Relaxed structures: CdAl2O4

Biaxial strain was applied to CdAl2O4 in the (001) plane. Positive strain is tensile. Indices refer to the conventional cell of the ordered crystal (Imma). On the tetragonal axes of the simpler crystal in which Cd and Al aren't told apart, (001) is of the type {001}. The atoms and the rest of the lattice relaxed, so that the only stress is the imposed one.

CdAl2O4 (Imma), relaxed in r2SCAN+SOC:
{"group": "Imma", "cell": {"a": 5.79, "b": 6.046, "c": 8.44}, "sites": [["Al", "4a", 0, 0, 0], ["Al", "4e", 0, 0.25, 0.3587], ["Cd", "4d", 0.25, 0.25, 0.75], ["O", "8h", 0, 0.023, 0.2231], ["O", "8i", 0.237, 0.25, 0.014]]}

CdAl2O4 (Imma), +1.5% biaxial strain in the (001) plane, relaxed in HSE06:
{"group": "Imma", "cell": {"a": 5.882, "b": 6.126, "c": 8.31}, "sites": [["Al", "4b", 0, 0, 0.5], ["Al", "4e", 0, 0.25, 0.1425], ["Cd", "4d", 0.25, 0.25, 0.75], ["O", "8h", 0, 0.0199, 0.2756], ["O", "8i", 0.2366, 0.25, 0.4839]]}

CdAl2O4 (Imma), +1.5% biaxial strain in the (001) plane, relaxed in PBEsol:
{"group": "Imma", "cell": {"a": 5.872, "b": 6.135, "c": 8.345}, "sites": [["Al", "4b", 0, 0, 0.5], ["Al", "4e", 0, 0.25, 0.1414], ["Cd", "4d", 0.25, 0.25, 0.75], ["O", "8h", 0, 0.0203, 0.2752], ["O", "8i", 0.2355, 0.25, 0.4844]]}

CdAl2O4 (Imma), +1.5% biaxial strain in the (001) plane, relaxed in r2SCAN:
{"group": "Imma", "cell": {"a": 5.877, "b": 6.136, "c": 8.329}, "sites": [["Al", "4b", 0, 0, 0.5], ["Al", "4e", 0, 0.25, 0.1419], ["Cd", "4d", 0.25, 0.25, 0.75], ["O", "8h", 0, 0.0207, 0.2755], ["O", "8i", 0.2364, 0.25, 0.4841]]}

CdAl2O4 (Imma), +1.5% biaxial strain in the (001) plane, relaxed in r2SCAN+SOC:
{"group": "Imma", "cell": {"a": 5.877, "b": 6.136, "c": 8.328}, "sites": [["Al", "4b", 0, 0, 0.5], ["Al", "4e", 0, 0.25, 0.1419], ["Cd", "4d", 0.25, 0.25, 0.75], ["O", "8h", 0, 0.0208, 0.2755], ["O", "8i", 0.2364, 0.25, 0.4841]]}

CdAl2O4 (Imma), +3% biaxial strain in the (001) plane, relaxed in HSE06:
{"group": "Imma", "cell": {"a": 5.969, "b": 6.217, "c": 8.2}, "sites": [["Al", "4b", 0, 0, 0.5], ["Al", "4e", 0, 0.25, 0.1434], ["Cd", "4d", 0.25, 0.25, 0.75], ["O", "8h", 0, 0.0177, 0.2743], ["O", "8i", 0.2363, 0.25, 0.4819]]}

CdAl2O4 (Imma), +3% biaxial strain in the (001) plane, relaxed in PBEsol:
{"group": "Imma", "cell": {"a": 5.958, "b": 6.226, "c": 8.23}, "sites": [["Al", "4b", 0, 0, 0.5], ["Al", "4e", 0, 0.25, 0.1422], ["Cd", "4d", 0.25, 0.25, 0.75], ["O", "8h", 0, 0.018, 0.2736], ["O", "8i", 0.2348, 0.25, 0.4823]]}

CdAl2O4 (Imma), +3% biaxial strain in the (001) plane, relaxed in r2SCAN:
{"group": "Imma", "cell": {"a": 5.964, "b": 6.227, "c": 8.218}, "sites": [["Al", "4b", 0, 0, 0.5], ["Al", "4e", 0, 0.25, 0.1428], ["Cd", "4d", 0.25, 0.25, 0.75], ["O", "8h", 0, 0.0186, 0.2742], ["O", "8i", 0.236, 0.25, 0.4821]]}

CdAl2O4 (Imma), +3% biaxial strain in the (001) plane, relaxed in r2SCAN+SOC:
{"group": "Imma", "cell": {"a": 5.964, "b": 6.227, "c": 8.218}, "sites": [["Al", "4b", 0, 0, 0.5], ["Al", "4e", 0, 0.25, 0.1428], ["Cd", "4d", 0.25, 0.25, 0.75], ["O", "8h", 0, 0.0186, 0.2742], ["O", "8i", 0.236, 0.25, 0.4821]]}

CdAl2O4 (Imma), +4.5% biaxial strain in the (001) plane, relaxed in HSE06:
{"group": "Imma", "cell": {"a": 6.056, "b": 6.307, "c": 8.09}, "sites": [["Al", "4b", 0, 0, 0.5], ["Al", "4e", 0, 0.25, 0.1446], ["Cd", "4d", 0.25, 0.25, 0.75], ["O", "8h", 0, 0.0157, 0.2731], ["O", "8i", 0.2363, 0.25, 0.4797]]}

CdAl2O4 (Imma), +4.5% biaxial strain in the (001) plane, relaxed in PBEsol:
{"group": "Imma", "cell": {"a": 6.045, "b": 6.317, "c": 8.113}, "sites": [["Al", "4b", 0, 0, 0.5], ["Al", "4e", 0, 0.25, 0.1432], ["Cd", "4d", 0.25, 0.25, 0.75], ["O", "8h", 0, 0.0157, 0.272], ["O", "8i", 0.2344, 0.25, 0.4799]]}

CdAl2O4 (Imma), +4.5% biaxial strain in the (001) plane, relaxed in r2SCAN:
{"group": "Imma", "cell": {"a": 6.051, "b": 6.318, "c": 8.108}, "sites": [["Al", "4b", 0, 0, 0.5], ["Al", "4e", 0, 0.25, 0.1439], ["Cd", "4d", 0.25, 0.25, 0.75], ["O", "8h", 0, 0.0165, 0.2729], ["O", "8i", 0.2359, 0.25, 0.4799]]}

CdAl2O4 (Imma), +4.5% biaxial strain in the (001) plane, relaxed in r2SCAN+SOC:
{"group": "Imma", "cell": {"a": 6.05, "b": 6.318, "c": 8.108}, "sites": [["Al", "4b", 0, 0, 0.5], ["Al", "4e", 0, 0.25, 0.1439], ["Cd", "4d", 0.25, 0.25, 0.75], ["O", "8h", 0, 0.0165, 0.2729], ["O", "8i", 0.2359, 0.25, 0.4799]]}

CdAl2O4 (Imma), +4.5% biaxial strain in the (001) plane, other dimensions held, relaxed in HSE06:
{"group": "Imma", "cell": {"a": 6.056, "b": 6.307, "c": 8.421}, "sites": [["Al", "4b", 0, 0, 0.5], ["Al", "4e", 0, 0.25, 0.1453], ["Cd", "4d", 0.25, 0.25, 0.75], ["O", "8h", 0, 0.0187, 0.277], ["O", "8i", 0.2383, 0.25, 0.4834]]}

CdAl2O4 (Imma), +4.5% biaxial strain in the (001) plane, other dimensions held, relaxed in PBEsol:
{"group": "Imma", "cell": {"a": 6.045, "b": 6.317, "c": 8.461}, "sites": [["Al", "4b", 0, 0, 0.5], ["Al", "4e", 0, 0.25, 0.1442], ["Cd", "4d", 0.25, 0.25, 0.75], ["O", "8h", 0, 0.019, 0.2763], ["O", "8i", 0.2367, 0.25, 0.4839]]}

CdAl2O4 (Imma), +4.5% biaxial strain in the (001) plane, other dimensions held, relaxed in r2SCAN:
{"group": "Imma", "cell": {"a": 6.051, "b": 6.318, "c": 8.44}, "sites": [["Al", "4b", 0, 0, 0.5], ["Al", "4e", 0, 0.25, 0.1447], ["Cd", "4d", 0.25, 0.25, 0.75], ["O", "8h", 0, 0.0195, 0.2768], ["O", "8i", 0.2379, 0.25, 0.4835]]}

CdAl2O4 (Imma), +4.5% biaxial strain in the (001) plane, other dimensions held, relaxed in r2SCAN+SOC:
{"group": "Imma", "cell": {"a": 6.05, "b": 6.318, "c": 8.44}, "sites": [["Al", "4b", 0, 0, 0.5], ["Al", "4e", 0, 0.25, 0.1447], ["Cd", "4d", 0.25, 0.25, 0.75], ["O", "8h", 0, 0.0195, 0.2768], ["O", "8i", 0.2379, 0.25, 0.4835]]}
